Relaxed structures from a DFT study of H on As's site in BAs (F-43m)

They can include metastable forms and reference structures, such as a clean host or a free molecule. Learned potentials proposed many of the starting structures, and made any amorphous part.

A periodic cell (As26B27H, charge +2), relaxed in r2SCAN:
54
Lattice="-7.1767 0 7.1767 0 7.1767 7.1767 -7.1767 7.1767 0" pbc="T T T"
B -2.411 0.008 2.405
B -4.785 2.391 2.406
B -7.167 4.764 2.405
B -2.389 4.791 2.421
B -0.22 2.612 2.612
B -4.568 6.96 2.608
As -3.59 3.588 3.594
As -6.01 5.975 3.607
As -8.376 8.34 3.607
B -4.777 0.014 4.788
B -7.162 2.4 4.788
B -2.393 2.416 4.802
B -9.566 4.787 4.791
B -4.765 4.782 4.804
B -0.016 4.795 4.803
B -7.166 7.185 4.818
B -2.383 7.157 4.804
B -4.796 9.557 4.813
As -5.978 3.586 5.994
As -8.374 5.979 5.989
As -3.588 5.987 6.001
As -10.765 8.375 5.992
As -5.979 8.373 6.007
As -8.365 10.767 6
B -0.167 7.006 7.021
B -4.772 2.404 7.172
B -7.161 4.796 7.18
B -9.556 7.192 7.179
B -4.784 7.177 7.196
B -7.177 9.568 7.196
B -2.409 9.563 7.195
B -4.79 11.942 7.194
B -9.566 11.963 7.18
H -12.65 8.859 7.911
As -8.378 3.597 8.343
As -10.757 5.977 8.341
As -5.982 5.984 8.384
As -8.37 8.371 8.384
As -3.595 8.374 8.384
As -10.765 10.763 8.392
As -5.979 10.756 8.383
As -8.363 13.165 8.431
B -4.781 4.793 9.568
B -7.172 7.182 9.578
B -9.559 9.573 9.57
As -8.368 5.986 10.773
As -10.758 8.401 10.78
As -5.981 8.373 10.773
As -13.131 10.771 10.78
As -8.373 10.761 10.776
As -10.769 13.156 10.776
As -8.367 8.401 13.172
As -10.762 10.767 13.159
As -13.129 13.162 13.17

A periodic cell (As26B27H), relaxed in r2SCAN:
54
Lattice="-7.1767 0 7.1767 0 7.1767 7.1767 -7.1767 7.1767 0" pbc="T T T"
B -2.403 0.015 2.387
B -4.789 2.403 2.389
B -0.096 2.499 2.436
B -7.171 4.798 2.392
B -4.758 7.149 2.405
As -3.588 3.596 3.58
As -5.967 5.991 3.575
As -8.351 8.37 3.553
B -4.793 0.014 4.778
B -2.392 2.402 4.776
B -9.576 4.797 4.778
B -4.793 4.796 4.773
B -7.17 7.182 4.772
As -5.999 3.603 5.97
As -8.382 5.999 5.965
As -3.593 5.989 5.97
As -10.79 8.37 5.995
As -5.985 8.381 5.967
As -8.372 10.768 5.973
B -4.741 2.497 7.08
B -0.109 7.124 7.066
B -11.963 4.798 7.183
B -7.185 4.807 7.167
B -2.397 4.792 7.163
B -9.578 7.181 7.182
B -4.789 7.187 7.17
B -7.179 9.575 7.175
As -8.377 3.6 8.351
As -10.768 5.988 8.378
As -5.987 5.993 8.361
As -8.38 8.381 8.364
As -3.595 8.385 8.361
As -10.795 10.754 8.383
As -5.985 10.775 8.364
As -8.358 13.191 8.384
H -12.625 7.841 8.884
B -9.571 4.791 9.555
B -4.793 4.801 9.564
B -7.182 7.186 9.566
B -9.578 9.569 9.568
As -10.774 8.366 10.75
As -13.152 10.753 10.732
As -8.382 10.779 10.747
As -8.376 5.985 10.757
As -5.988 8.385 10.756
As -10.772 13.17 10.755
B -9.58 7.189 11.947
B -11.963 9.568 11.949
B -7.186 9.585 11.946
B -7.179 4.789 11.952
As -8.383 8.4 13.145
As -10.78 10.78 13.142
As -13.152 13.183 13.167
B -9.584 9.585 14.345

A periodic cell (As26B27H, charge -2, atomic moments summing to 1.1 μB), relaxed in r2SCAN:
54
Lattice="-7.1767 0 7.1767 0 7.1767 7.1767 -7.1767 7.1767 0" pbc="T T T"
B -2.391 0.01 2.392
B -7.181 4.806 2.392
B -4.781 7.174 2.394
As -8.341 8.402 3.532
As -3.585 3.595 3.578
As -5.97 5.999 3.569
B -4.794 0.015 4.796
B -7.185 2.406 4.786
B -9.578 4.798 4.78
B -4.809 4.796 4.772
B -7.185 7.188 4.764
B -9.562 9.549 4.769
As -5.976 3.586 5.986
As -8.381 6 5.971
As -3.589 5.985 5.967
As -10.803 8.401 5.999
As -5.986 8.383 5.96
As -8.376 10.774 5.962
B -4.773 2.453 7.136
B -0.06 7.167 7.129
B -9.571 2.407 7.168
B -11.97 4.812 7.176
B -7.187 4.79 7.168
B -9.592 7.189 7.175
B -4.79 7.186 7.168
B -7.182 9.578 7.169
B -9.569 11.968 7.196
As -8.353 3.574 8.375
As -10.778 5.997 8.385
As -5.986 5.985 8.362
As -8.385 8.384 8.362
As -3.588 8.382 8.361
As -10.8 10.753 8.355
As -5.988 10.781 8.362
As -8.353 13.198 8.356
H -12.662 7.872 8.88
B -7.196 2.419 9.544
B -9.568 4.788 9.541
B -4.789 4.787 9.57
B -7.182 7.188 9.563
B -9.586 9.58 9.567
B -4.79 9.579 9.563
As -10.782 8.369 10.742
As -13.185 10.74 10.709
As -8.374 5.981 10.756
As -5.987 8.383 10.762
As -8.38 10.777 10.752
As -10.776 13.173 10.757
B -9.58 7.205 11.945
B -11.969 9.583 11.94
B -14.328 11.96 11.949
As -10.78 10.778 13.147
As -8.368 8.374 13.159
As -13.181 13.2 13.175

A periodic cell (As26B27H, charge -1, atomic moments summing to 0.5 μB), relaxed in r2SCAN:
54
Lattice="-7.1767 0 7.1767 0 7.1767 7.1767 -7.1767 7.1767 0" pbc="T T T"
B -2.383 0.005 2.383
B -0.069 2.485 2.447
B -7.173 4.799 2.391
B -4.774 7.162 2.421
As -3.588 3.594 3.579
As -5.969 5.984 3.583
As -8.352 8.378 3.556
B -2.386 2.388 4.772
B -9.571 4.791 4.78
B -4.795 4.791 4.779
B -7.175 7.179 4.777
As -5.988 3.59 5.973
As -8.379 5.992 5.973
As -3.587 5.984 5.97
As -10.787 8.377 5.983
As -5.981 8.378 5.972
As -8.372 10.77 5.968
B -4.763 2.453 7.099
B -9.565 2.397 7.171
B -11.963 4.798 7.176
B -7.181 4.792 7.172
B -2.391 4.789 7.173
B -9.584 7.183 7.179
B -4.784 7.18 7.172
B -7.18 9.575 7.173
As -8.37 3.591 8.368
As -10.78 5.995 8.38
As -5.982 5.985 8.365
As -8.38 8.379 8.365
As -3.585 8.377 8.363
As -10.796 10.745 8.369
As -5.983 10.774 8.364
As -8.341 13.192 8.361
H -12.654 7.852 8.932
B -9.575 4.795 9.55
B -4.787 4.786 9.566
B -7.181 7.182 9.566
B -9.581 9.57 9.568
B -4.786 9.573 9.564
As -13.163 10.763 10.746
As -8.377 10.774 10.748
As -10.763 13.163 10.75
As -8.377 5.983 10.759
As -10.768 8.365 10.758
As -5.982 8.378 10.758
B -7.166 4.786 11.952
B -9.574 7.195 11.954
B -4.782 7.178 11.955
B -11.961 9.573 11.953
B -7.185 9.579 11.952
As -13.159 13.17 13.15
As -8.362 8.376 13.152
As -10.768 10.772 13.15
B -7.217 7.145 14.265

A periodic cell (As26B27H, charge +1, atomic moments summing to 0.4 μB), relaxed in r2SCAN:
54
Lattice="-7.1767 0 7.1767 0 7.1767 7.1767 -7.1767 7.1767 0" pbc="T T T"
B -4.781 4.787 0.008
B -4.789 2.399 2.389
B -7.167 4.785 2.395
B -0.162 2.563 2.533
As -3.594 3.597 3.578
As -5.978 5.998 3.57
As -8.365 8.355 3.577
B -2.393 2.415 4.776
B -9.57 4.79 4.782
B -4.786 4.803 4.768
B -0.015 4.789 4.775
B -7.167 7.179 4.784
B -4.783 9.563 4.784
As -6.007 3.604 5.968
As -8.378 5.992 5.969
As -3.596 5.992 5.972
As -10.767 8.355 5.979
As -5.983 8.379 5.974
As -8.367 10.764 5.977
B -4.642 2.555 7.012
B -0.16 7.032 7.007
B -7.181 4.805 7.177
B -2.395 4.792 7.152
B -9.567 7.177 7.185
B -4.788 7.186 7.174
B -7.174 9.57 7.179
B -2.407 9.579 7.177
As -8.386 3.608 8.351
As -10.778 5.998 8.374
As -5.986 5.994 8.363
As -8.375 8.378 8.365
As -3.595 8.383 8.364
As -10.77 10.767 8.393
As -5.982 10.771 8.365
As -8.37 13.167 8.393
H -12.669 7.889 8.852
B -9.584 4.804 9.563
B -4.793 4.804 9.56
B -11.961 7.176 9.559
B -7.179 7.186 9.566
B -2.406 7.191 9.56
B -9.566 9.564 9.571
As -10.779 8.375 10.746
As -8.376 5.989 10.754
As -5.984 8.381 10.755
As -13.135 10.763 10.754
As -8.377 10.773 10.753
As -10.766 13.163 10.757
B -9.584 7.18 11.944
B -4.791 7.188 11.947
B -7.178 9.576 11.946
As -8.383 8.406 13.146
As -10.772 10.774 13.145
As -13.136 13.162 13.152

A periodic cell (As26B27H, charge +2), relaxed in r2SCAN:
54
Lattice="-7.1767 0 7.1767 0 7.1767 7.1767 -7.1767 7.1767 0" pbc="T T T"
B -2.402 2.412 0.015
B -4.771 4.782 0.018
B -2.401 0.03 2.381
B -4.784 2.408 2.395
B -7.153 4.785 2.402
B -0.222 2.646 2.623
As -3.594 3.61 3.582
As -5.976 6.011 3.574
As -8.366 8.355 3.6
B -4.786 0.019 4.768
B -7.161 2.406 4.772
B -2.395 2.436 4.787
B -9.563 4.797 4.785
B -4.773 4.816 4.776
B -0.015 4.79 4.777
B -7.157 7.185 4.798
B -4.768 9.562 4.8
As -6.007 3.612 5.977
As -8.371 5.995 5.974
As -3.59 6.001 5.981
As -10.752 8.353 5.977
As -5.975 8.385 5.984
As -8.362 10.77 5.984
B -4.582 2.603 6.978
B -0.194 6.978 6.963
B -7.17 4.819 7.188
B -2.39 4.797 7.152
B -9.552 7.182 7.192
B -4.779 7.196 7.182
B -7.166 9.575 7.185
As -8.389 3.632 8.351
As -10.775 6.008 8.373
As -5.977 6.009 8.37
As -8.367 8.384 8.371
As -3.592 8.396 8.37
As -10.752 10.779 8.408
As -5.979 10.775 8.369
As -8.371 13.158 8.404
H -12.686 7.911 8.838
B -9.588 4.825 9.579
B -4.782 4.823 9.558
B -11.961 7.193 9.552
B -7.172 7.194 9.572
B -9.55 9.566 9.579
As -8.369 5.999 10.761
As -10.769 8.385 10.752
As -5.977 8.388 10.756
As -13.096 10.773 10.767
As -8.37 10.78 10.761
As -10.752 13.177 10.76
B -9.57 7.179 11.957
As -13.116 13.148 13.142
As -8.371 8.431 13.154
As -10.76 10.781 13.151

A periodic cell (As63B64H, charge +1, atomic moments summing to 0.4 μB), relaxed in r2SCAN:
128
Lattice="-9.5689 0 9.5689 0 9.5689 9.5689 -9.5689 9.5689 0" pbc="T T T"
B -4.785 4.784 0.002
B -7.168 7.173 0.016
B -7.173 4.782 2.395
B -2.403 4.794 2.397
B -9.553 7.173 2.4
B -4.782 7.175 2.394
B -7.16 9.561 2.411
B -0.164 2.554 2.545
As -3.59 3.588 3.587
As -5.98 5.984 3.59
As -8.359 8.376 3.59
As -10.757 10.738 3.587
B -2.398 2.402 4.791
B -9.566 4.784 4.783
B -4.784 4.786 4.784
B -0.007 4.791 4.792
B -11.959 7.176 4.785
B -7.175 7.175 4.786
B -2.395 7.175 4.785
B -9.554 9.56 4.792
B -7.167 11.946 4.792
As -5.982 3.589 5.979
As -8.374 5.986 5.977
As -3.586 5.978 5.984
As -10.765 8.374 5.983
As -5.979 8.373 5.979
As -13.157 10.757 5.983
As -8.37 10.764 5.988
As -10.76 13.155 5.984
B -4.779 2.402 7.171
B -11.961 4.783 7.177
B -7.172 4.796 7.163
B -14.353 7.176 7.179
B -9.566 7.176 7.176
B -4.784 7.175 7.173
B -0.007 7.171 7.172
B -11.959 9.567 7.179
B -7.173 9.564 7.178
B -2.405 9.564 7.163
B -9.566 11.959 7.181
B -4.785 11.956 7.175
B -11.959 14.352 7.178
B -7.175 14.351 7.181
As -8.395 3.592 8.366
As -10.768 5.987 8.37
As -5.981 5.981 8.373
As -13.157 8.374 8.375
As -8.372 8.374 8.374
As -3.588 8.374 8.373
As -15.553 10.74 8.382
As -10.764 10.767 8.375
As -5.981 10.765 8.374
As -13.155 13.155 8.378
As -8.371 13.157 8.377
As -10.76 15.549 8.379
B -7.028 2.553 9.406
B -0.162 9.423 9.407
B -9.566 4.797 9.569
B -4.778 4.79 9.562
B -11.961 7.177 9.571
B -7.175 7.177 9.567
B -2.397 7.17 9.562
B -14.347 9.561 9.584
B -9.568 9.567 9.569
B -4.787 9.564 9.566
B -11.958 11.959 9.572
B -7.176 11.958 9.57
B -2.408 11.954 9.568
B -9.566 14.35 9.572
As -10.769 3.59 10.74
As -13.16 5.985 10.763
As -8.373 5.988 10.765
As -15.549 8.376 10.779
As -10.764 8.374 10.766
As -5.982 8.373 10.766
As -13.152 10.765 10.768
As -8.373 10.765 10.766
As -3.597 10.764 10.764
As -15.552 13.148 10.79
As -10.763 13.158 10.768
As -5.982 13.157 10.766
As -8.37 15.546 10.768
As -13.156 15.55 10.775
As -10.755 17.945 10.788
H -17.421 10.259 11.288
B -7.18 4.794 11.957
B -9.57 7.177 11.962
B -4.786 7.176 11.961
B -11.959 9.564 11.964
B -7.177 9.567 11.96
B -2.403 9.571 11.955
B -14.346 11.947 11.97
B -9.568 11.959 11.962
B -4.787 11.96 11.961
B -11.957 14.351 11.963
As -10.764 5.98 13.157
As -13.159 8.374 13.16
As -8.373 8.373 13.157
As -15.547 10.754 13.159
As -10.765 10.765 13.158
As -5.982 10.765 13.156
As -17.917 13.149 13.157
As -13.156 13.159 13.159
As -8.373 13.158 13.157
As -15.547 15.552 13.162
As -10.764 15.553 13.158
As -13.159 17.941 13.16
B -7.176 11.96 14.35
B -7.177 7.177 14.352
B -14.35 9.571 14.356
B -9.571 9.565 14.35
B -4.786 9.568 14.351
B -11.962 11.957 14.352
B -14.352 14.351 14.355
As -13.161 10.765 15.546
As -8.374 10.765 15.541
As -10.769 13.161 15.544
As -15.548 17.941 15.549
As -10.765 8.374 15.551
As -15.548 13.159 15.552
As -17.933 15.55 15.553
As -13.157 15.552 15.551
B -7.182 9.571 16.735
B -9.569 11.956 16.729
As -10.772 10.782 17.934
As -13.163 13.161 17.939
As -15.55 15.552 17.944
As -17.918 17.945 17.952

A periodic cell (As63B64H), relaxed in r2SCAN:
128
Lattice="-9.5689 0 9.5689 0 9.5689 9.5689 -9.5689 9.5689 0" pbc="T T T"
B -4.788 4.787 -0.001
B -7.17 7.183 0.016
B -2.391 0.002 2.391
B -0.098 2.488 2.434
B -7.174 4.784 2.397
B -2.4 4.79 2.389
B -9.553 7.184 2.4
B -4.77 7.162 2.399
B -7.12 9.513 2.451
As -3.582 3.581 3.586
As -5.972 5.971 3.598
As -8.348 8.355 3.608
As -10.74 10.755 3.561
B -4.779 4.774 4.792
B -11.961 7.179 4.784
B -7.171 7.161 4.802
B -2.382 7.171 4.792
B -14.354 9.567 4.785
B -9.555 9.564 4.777
B -4.768 9.563 4.803
B -7.173 11.946 4.776
B -11.956 11.959 4.784
B -9.57 14.347 4.783
As -5.985 3.581 5.988
As -8.377 5.978 5.984
As -3.584 5.976 5.986
As -10.764 8.379 5.974
As -5.973 8.364 5.991
As -13.156 10.758 5.983
As -8.37 10.761 5.978
As -10.76 13.15 5.982
B -7.179 0.002 7.177
B -7.181 4.789 7.172
B -14.355 7.179 7.178
B -9.572 7.181 7.175
B -4.778 7.17 7.189
B -11.96 9.566 7.178
B -7.175 9.566 7.178
B -14.357 11.958 7.183
B -9.565 11.956 7.179
B -4.79 11.963 7.174
B -11.959 14.351 7.182
B -7.175 14.353 7.177
B -9.566 16.749 7.183
As -8.394 3.591 8.371
As -10.771 5.986 8.37
As -5.987 5.976 8.38
As -13.164 8.378 8.375
As -8.373 8.372 8.372
As -3.583 8.377 8.382
As -15.578 10.753 8.4
As -10.764 10.762 8.375
As -5.982 10.765 8.373
As -13.158 13.148 8.379
As -8.371 13.156 8.373
As -10.756 15.55 8.381
B -7.137 2.487 9.472
B -0.096 9.527 9.473
B -9.575 4.797 9.566
B -11.966 7.181 9.569
B -7.179 7.178 9.573
B -14.362 9.563 9.585
B -9.568 9.567 9.572
B -4.787 9.571 9.572
B -11.96 11.955 9.575
B -7.176 11.962 9.571
B -2.404 11.967 9.565
B -14.355 14.348 9.569
B -9.563 14.351 9.575
B -11.956 16.747 9.572
As -10.769 3.592 10.748
As -13.156 5.978 10.764
As -8.374 5.979 10.765
As -15.532 8.356 10.791
As -10.767 8.372 10.767
As -5.981 8.373 10.768
As -13.161 10.761 10.769
As -8.373 10.766 10.766
As -3.587 10.765 10.765
As -15.578 13.133 10.773
As -10.765 13.156 10.767
As -5.98 13.158 10.767
As -13.158 15.548 10.772
As -8.369 15.552 10.77
As -10.74 17.967 10.777
H -17.368 10.198 11.34
B -7.18 4.783 11.959
B -9.567 7.178 11.96
B -4.785 7.176 11.964
B -11.962 9.566 11.965
B -7.177 9.57 11.963
B -14.363 11.946 11.966
B -9.568 11.961 11.964
B -4.785 11.96 11.961
B -11.961 14.352 11.964
As -17.934 13.131 13.13
As -10.76 5.976 13.152
As -13.148 8.364 13.166
As -8.372 8.372 13.158
As -15.531 10.739 13.177
As -10.767 10.765 13.157
As -5.98 10.765 13.159
As -13.165 13.155 13.152
As -8.372 13.158 13.159
As -15.552 15.546 13.156
As -10.765 15.555 13.154
As -13.155 17.943 13.155
B -11.966 11.962 14.35
B -7.176 7.176 14.354
B -9.567 9.572 14.352
B -7.178 11.959 14.354
B -14.356 14.352 14.352
B -9.571 14.356 14.351
As -15.556 13.155 15.542
As -10.772 13.162 15.544
As -17.937 15.548 15.549
As -13.161 15.552 15.547
As -10.757 8.378 15.556
As -13.155 10.769 15.554
As -8.374 10.766 15.552
As -15.551 17.942 15.552
B -11.966 9.572 16.742
B -9.576 11.967 16.735
B -11.966 14.358 16.743
As -10.768 10.784 17.94
As -13.163 13.161 17.937
As -15.554 15.555 17.943
As -17.929 17.969 17.969

A periodic cell (As63B64H, charge -1, atomic moments summing to 0.5 μB), relaxed in r2SCAN:
128
Lattice="-9.5689 0 9.5689 0 9.5689 9.5689 -9.5689 9.5689 0" pbc="T T T"
B -4.781 2.392 2.39
B -7.174 4.786 2.393
B -9.561 7.184 2.393
B -7.161 9.541 2.42
B -11.945 9.575 2.387
B -0.069 2.493 2.462
As -3.58 3.585 3.585
As -5.976 5.981 3.592
As -8.358 8.368 3.594
As -10.737 10.772 3.567
B -9.572 4.79 4.783
B -4.782 4.778 4.785
B -11.959 7.18 4.782
B -7.181 7.172 4.79
B -14.347 9.567 4.783
B -9.562 9.568 4.777
B -11.955 11.951 4.782
As -5.983 3.585 5.985
As -8.369 5.98 5.981
As -3.587 5.979 5.981
As -10.763 8.38 5.976
As -5.975 8.368 5.981
As -13.159 10.769 5.98
As -8.371 10.765 5.976
As -10.761 13.154 5.976
B -7.178 0.001 7.177
B -11.961 4.787 7.174
B -7.189 4.785 7.174
B -14.355 7.179 7.175
B -9.571 7.179 7.171
B -4.782 7.175 7.184
B -11.965 9.57 7.174
B -7.174 9.568 7.173
B -14.36 11.951 7.182
B -9.567 11.96 7.176
B -11.96 14.35 7.178
As -8.381 3.584 8.378
As -10.766 5.985 8.371
As -5.986 5.975 8.376
As -13.165 8.38 8.373
As -8.372 8.373 8.369
As -3.58 8.376 8.376
As -15.577 10.765 8.393
As -10.767 10.765 8.371
As -5.978 10.765 8.37
As -13.164 13.154 8.375
As -8.371 13.158 8.372
As -10.761 15.552 8.373
B -7.139 2.468 9.494
B -0.073 9.496 9.466
B -11.953 2.395 9.569
B -14.35 4.788 9.566
B -9.572 4.79 9.566
B -16.743 7.181 9.572
B -11.968 7.18 9.565
B -7.178 7.179 9.569
B -14.366 9.568 9.576
B -9.571 9.568 9.568
B -4.781 9.572 9.569
B -11.964 11.96 9.57
B -7.174 11.962 9.568
B -14.36 14.348 9.579
B -9.568 14.354 9.569
B -11.953 16.748 9.578
As -10.751 3.586 10.764
As -13.157 5.983 10.768
As -8.372 5.979 10.765
As -15.554 8.373 10.779
As -10.771 8.373 10.765
As -5.978 8.374 10.764
As -13.166 10.765 10.765
As -8.373 10.767 10.763
As -3.579 10.766 10.763
As -15.577 13.138 10.764
As -10.767 13.157 10.765
As -5.977 13.159 10.764
As -13.157 15.55 10.76
As -8.371 15.551 10.765
As -10.739 17.962 10.759
H -17.43 10.22 11.308
B -11.962 4.789 11.949
B -7.177 4.784 11.962
B -14.353 7.176 11.954
B -9.568 7.18 11.959
B -11.967 9.569 11.962
B -7.176 9.571 11.96
B -14.366 11.956 11.962
B -9.57 11.962 11.962
B -11.964 14.356 11.96
B -14.348 16.747 11.96
As -17.941 13.153 13.148
As -13.165 13.158 13.149
As -10.764 15.554 13.15
As -13.147 17.946 13.149
As -10.76 5.976 13.153
As -13.159 8.369 13.161
As -8.371 8.373 13.158
As -15.556 10.752 13.155
As -10.77 10.766 13.157
As -5.976 10.764 13.158
As -8.374 13.161 13.157
As -15.549 15.551 13.152
B -16.744 11.959 14.348
B -11.956 7.175 14.353
B -14.354 9.578 14.354
B -9.569 9.571 14.351
B -11.968 11.965 14.35
B -7.177 11.962 14.351
B -19.126 14.355 14.356
B -14.354 14.356 14.351
B -16.742 16.745 14.354
As -13.157 10.763 15.548
As -8.373 10.767 15.548
As -15.553 13.158 15.546
As -10.767 13.157 15.546
As -17.943 15.551 15.547
As -13.157 15.552 15.547
As -15.55 17.947 15.549
As -10.761 8.374 15.552
B -11.961 9.58 16.742
B -14.352 11.964 16.741
B -9.571 11.965 16.742
B -16.745 14.357 16.743
B -19.125 16.744 16.744
As -10.754 10.768 17.945
As -13.153 13.156 17.94
As -15.552 15.552 17.942
As -17.94 17.95 17.946

A periodic cell (As63B64H, charge +1, atomic moments summing to 0.5 μB), relaxed in r2SCAN:
128
Lattice="-9.5689 0 9.5689 0 9.5689 9.5689 -9.5689 9.5689 0" pbc="T T T"
B -4.786 4.785 0.002
B -7.17 7.174 0.012
B -4.788 2.393 2.393
B -7.175 4.784 2.394
B -2.406 4.798 2.401
B -9.557 7.176 2.399
B -4.781 7.173 2.397
B -7.156 9.551 2.412
B -0.162 2.554 2.538
As -3.587 3.585 3.588
As -5.978 5.977 3.591
As -8.359 8.37 3.593
As -10.759 10.745 3.585
B -4.785 0 4.784
B -2.398 2.4 4.793
B -9.567 4.785 4.783
B -4.782 4.783 4.788
B -0.009 4.791 4.793
B -11.959 7.176 4.785
B -7.173 7.172 4.789
B -2.39 7.175 4.788
B -9.557 9.562 4.786
B -4.778 9.565 4.791
B -7.171 11.948 4.786
As -5.982 3.584 5.981
As -8.376 5.983 5.98
As -3.586 5.979 5.983
As -10.764 8.373 5.978
As -5.979 8.37 5.985
As -13.156 10.757 5.982
As -8.371 10.762 5.981
As -10.761 13.153 5.984
B -4.777 2.4 7.171
B -11.961 4.785 7.177
B -7.169 4.796 7.166
B -14.352 7.175 7.178
B -9.568 7.179 7.177
B -4.782 7.174 7.18
B -0.008 7.169 7.172
B -11.959 9.566 7.178
B -7.175 9.568 7.178
B -2.403 9.562 7.167
B -9.566 11.957 7.179
B -4.787 11.961 7.177
B -11.96 14.352 7.178
B -7.175 14.351 7.179
As -8.395 3.595 8.369
As -10.767 5.985 8.371
As -5.985 5.982 8.379
As -13.158 8.372 8.372
As -8.373 8.374 8.373
As -3.589 8.375 8.379
As -15.552 10.743 8.379
As -10.764 10.763 8.373
As -5.982 10.765 8.373
As -13.154 13.152 8.376
As -8.372 13.156 8.373
As -10.76 15.545 8.379
B -7.028 2.555 9.406
B -0.162 9.423 9.408
B -9.568 4.799 9.572
B -4.775 4.791 9.559
B -11.962 7.179 9.57
B -7.179 7.181 9.571
B -2.398 7.168 9.562
B -14.35 9.561 9.58
B -9.568 9.569 9.571
B -4.789 9.571 9.571
B -11.959 11.956 9.572
B -7.176 11.962 9.571
B -2.406 11.961 9.573
B -9.564 14.35 9.574
As -10.771 3.596 10.746
As -13.16 5.984 10.762
As -8.373 5.985 10.767
As -15.545 8.37 10.777
As -10.766 8.374 10.765
As -5.981 8.373 10.767
As -13.156 10.761 10.767
As -8.373 10.766 10.765
As -3.594 10.765 10.767
As -15.551 13.153 10.785
As -10.765 13.156 10.765
As -5.981 13.158 10.766
As -13.157 15.548 10.774
As -8.37 15.549 10.768
As -10.761 17.945 10.785
H -17.419 10.249 11.286
B -7.181 4.793 11.958
B -9.568 7.181 11.961
B -4.786 7.178 11.962
B -11.96 9.567 11.963
B -7.177 9.571 11.961
B -2.402 9.573 11.958
B -14.352 11.947 11.967
B -9.568 11.961 11.961
B -11.959 14.351 11.963
As -10.761 5.982 13.154
As -13.153 8.369 13.159
As -8.371 8.373 13.157
As -15.545 10.751 13.163
As -10.765 10.765 13.155
As -5.981 10.764 13.157
As -17.923 13.152 13.155
As -13.159 13.155 13.155
As -8.372 13.158 13.156
As -15.548 15.549 13.159
As -10.764 15.55 13.157
As -13.158 17.939 13.159
B -9.568 9.571 14.349
B -7.177 11.962 14.35
B -7.177 7.177 14.352
B -11.961 11.961 14.351
B -14.354 14.35 14.353
As -10.759 8.376 15.549
As -13.158 10.771 15.549
As -8.372 10.765 15.544
As -15.551 13.155 15.547
As -10.767 13.16 15.547
As -13.158 15.547 15.547
As -15.546 17.938 15.549
As -17.934 15.548 15.551
B -7.179 9.572 16.735
B -9.566 11.959 16.733
As -10.771 10.788 17.938
As -13.16 13.16 17.939
As -15.55 15.55 17.942
As -17.92 17.946 17.948

A periodic cell (As26B27H, charge +2), relaxed in HSE06:
54
Lattice="-7.1767 0 7.1767 0 7.1767 7.1767 -7.1767 7.1767 0" pbc="T T T"
B -2.409 2.388 0.022
B -4.789 4.767 0.021
B -2.407 0.012 2.404
B -4.782 2.393 2.411
B -7.163 4.769 2.404
B -2.39 4.788 2.433
B -0.239 2.632 2.635
B -4.542 6.935 2.637
As -3.59 3.587 3.599
As -6.006 5.965 3.619
As -8.384 8.343 3.616
B -4.773 0.018 4.786
B -7.159 2.404 4.787
B -2.398 2.416 4.812
B -9.565 4.789 4.793
B -4.762 4.775 4.815
B -0.025 4.79 4.801
B -2.388 7.148 4.801
B -7.165 7.186 4.819
B -4.796 9.558 4.814
As -5.977 3.587 5.995
As -8.373 5.98 5.989
As -3.589 5.987 6.002
As -10.764 8.375 5.994
As -5.978 8.374 6.006
As -8.363 10.763 6.001
B -0.208 6.968 6.97
B -4.775 2.403 7.174
B -7.159 4.798 7.184
B -2.394 4.78 7.173
B -9.555 7.194 7.183
B -4.783 7.179 7.198
B -7.174 9.569 7.198
H -12.662 8.864 7.889
As -8.384 3.608 8.344
As -10.745 5.971 8.342
As -5.979 5.987 8.382
As -8.367 8.374 8.383
As -3.597 8.376 8.385
As -10.765 10.765 8.388
As -5.976 10.755 8.385
As -8.373 13.156 8.427
B -4.778 4.796 9.567
B -7.169 7.185 9.579
B -9.556 9.576 9.568
As -8.362 5.99 10.768
As -10.747 8.408 10.785
As -5.978 8.375 10.771
As -13.125 10.782 10.784
As -8.372 10.765 10.774
As -10.766 13.158 10.774
As -8.382 8.412 13.152
As -10.761 10.769 13.157
As -13.119 13.149 13.151

A periodic cell (As26B27H, charge +1, net moment 1 μB), relaxed in HSE06:
54
Lattice="-7.1767 0 7.1767 0 7.1767 7.1767 -7.1767 7.1767 0" pbc="T T T"
B -4.779 4.785 0.012
B -4.787 2.402 2.391
B -7.166 4.783 2.397
B -4.773 7.165 2.397
B -0.18 2.579 2.548
As -3.593 3.599 3.577
As -5.977 5.993 3.574
As -8.369 8.352 3.581
B -2.395 2.416 4.777
B -9.572 4.792 4.779
B -4.784 4.803 4.769
B -0.017 4.792 4.777
B -7.167 7.176 4.785
B -4.781 9.564 4.785
As -6.01 3.613 5.96
As -8.38 5.99 5.968
As -3.596 5.992 5.969
As -10.762 8.349 5.974
As -5.983 8.379 5.971
As -8.368 10.765 5.973
B -4.626 2.573 6.993
B -0.181 7.014 6.987
B -2.396 4.792 7.149
B -7.181 4.807 7.179
B -9.566 7.176 7.189
B -4.788 7.186 7.172
B -7.175 9.572 7.176
B -2.409 9.578 7.18
As -8.394 3.616 8.349
As -10.774 5.994 8.374
As -5.985 5.997 8.363
As -8.373 8.38 8.364
As -3.6 8.383 8.363
As -10.765 10.77 8.395
As -5.983 10.768 8.364
As -8.373 13.161 8.396
H -12.648 7.866 8.877
B -9.585 4.806 9.567
B -4.795 4.803 9.559
B -7.182 7.185 9.567
B -2.406 7.193 9.558
B -9.565 9.563 9.573
As -10.774 8.375 10.75
As -5.985 8.382 10.749
As -8.378 5.989 10.753
As -13.134 10.767 10.758
As -8.377 10.774 10.754
As -10.768 13.166 10.753
B -9.584 7.178 11.945
B -4.794 7.19 11.945
B -7.176 9.574 11.945
As -8.391 8.411 13.138
As -10.77 10.776 13.144
As -13.13 13.156 13.149
